Relaxed structures: BaZnF4

A uniaxial stress strained BaZnF4 along [100]. Positive strain is tensile. The atoms and the rest of the lattice relaxed, so that the only stress is the imposed one.

BaZnF4 (Cmc21), relaxed in r2SCAN:
{"group": "Cmc2_1", "cell": {"a": 4.212, "b": 14.499, "c": 5.822}, "sites": [["Ba", "4a", 0, 0.1464, 0.9623], ["F", "4a", 0, 0.0778, 0.5108], ["F", "4a", 0, 0.3012, 0.2019], ["F", "4a", 0, 0.3312, 0.7296], ["F", "4a", 0, 0.4718, 0.3239], ["Zn", "4a", 0, 0.4122, 0.9999]]}

BaZnF4 (Cmc21), -0.5% uniaxial strain along [100], relaxed in r2SCAN:
{"group": "Cmc2_1", "cell": {"a": 4.192, "b": 14.519, "c": 5.842}, "sites": [["Ba", "4a", 0, 0.1467, 0.9615], ["F", "4a", 0, 0.0775, 0.5119], ["F", "4a", 0, 0.3013, 0.2007], ["F", "4a", 0, 0.3316, 0.7301], ["F", "4a", 0, 0.4715, 0.3243], ["Zn", "4a", 0, 0.4125, 0]]}

BaZnF4 (Cmc21), -0.5% uniaxial strain along [100], relaxed in PBEsol:
{"group": "Cmc2_1", "cell": {"a": 4.151, "b": 14.585, "c": 5.846}, "sites": [["Ba", "4a", 0, 0.1493, 0.9556], ["F", "4a", 0, 0.0774, 0.5183], ["F", "4a", 0, 0.3007, 0.196], ["F", "4a", 0, 0.3338, 0.7268], ["F", "4a", 0, 0.4685, 0.3325], ["Zn", "4a", 0, 0.4139, 0.9993]]}

BaZnF4 (Cmc21), +0.5% uniaxial strain along [100], relaxed in r2SCAN:
{"group": "Cmc2_1", "cell": {"a": 4.234, "b": 14.479, "c": 5.801}, "sites": [["Ba", "4a", 0, 0.1461, 0.9631], ["F", "4a", 0, 0.0781, 0.5096], ["F", "4a", 0, 0.3012, 0.2031], ["F", "4a", 0, 0.3307, 0.7292], ["F", "4a", 0, 0.472, 0.3236], ["Zn", "4a", 0, 0.4119, 0.9999]]}

BaZnF4 (Cmc21), +0.5% uniaxial strain along [100], relaxed in PBEsol:
{"group": "Cmc2_1", "cell": {"a": 4.193, "b": 14.547, "c": 5.804}, "sites": [["Ba", "4a", 0, 0.1488, 0.957], ["F", "4a", 0, 0.0782, 0.5157], ["F", "4a", 0, 0.3006, 0.1985], ["F", "4a", 0, 0.3328, 0.7261], ["F", "4a", 0, 0.4689, 0.3319], ["Zn", "4a", 0, 0.4133, 0.9994]]}

BaZnF4 (Cmc21), +1% uniaxial strain along [100], relaxed in r2SCAN:
{"group": "Cmc2_1", "cell": {"a": 4.255, "b": 14.46, "c": 5.783}, "sites": [["Ba", "4a", 0, 0.1459, 0.9639], ["F", "4a", 0, 0.0784, 0.5085], ["F", "4a", 0, 0.3011, 0.2043], ["F", "4a", 0, 0.3303, 0.7287], ["F", "4a", 0, 0.4722, 0.3232], ["Zn", "4a", 0, 0.4116, 0.9999]]}

BaZnF4 (Cmc21), +1% uniaxial strain along [100], relaxed in PBEsol:
{"group": "Cmc2_1", "cell": {"a": 4.214, "b": 14.528, "c": 5.783}, "sites": [["Ba", "4a", 0, 0.1486, 0.9577], ["F", "4a", 0, 0.0786, 0.5144], ["F", "4a", 0, 0.3006, 0.1997], ["F", "4a", 0, 0.3323, 0.7257], ["F", "4a", 0, 0.4692, 0.3316], ["Zn", "4a", 0, 0.413, 0.9994]]}

BaZnF4 (Cmc21), +1% uniaxial strain along [100], other dimensions held, relaxed in r2SCAN:
{"group": "Cmc2_1", "cell": {"a": 4.255, "b": 14.499, "c": 5.821}, "sites": [["Ba", "4a", 0, 0.1464, 0.9623], ["F", "4a", 0, 0.078, 0.5111], ["F", "4a", 0, 0.3014, 0.2021], ["F", "4a", 0, 0.3315, 0.7289], ["F", "4a", 0, 0.4719, 0.324], ["Zn", "4a", 0, 0.4122, 0.0001]]}

BaZnF4 (Cmc21), +1% uniaxial strain along [100], other dimensions held, relaxed in PBEsol:
{"group": "Cmc2_1", "cell": {"a": 4.214, "b": 14.566, "c": 5.825}, "sites": [["Ba", "4a", 0, 0.149, 0.9562], ["F", "4a", 0, 0.0782, 0.5175], ["F", "4a", 0, 0.3008, 0.1975], ["F", "4a", 0, 0.3336, 0.7257], ["F", "4a", 0, 0.4689, 0.3321], ["Zn", "4a", 0, 0.4135, 0.9995]]}
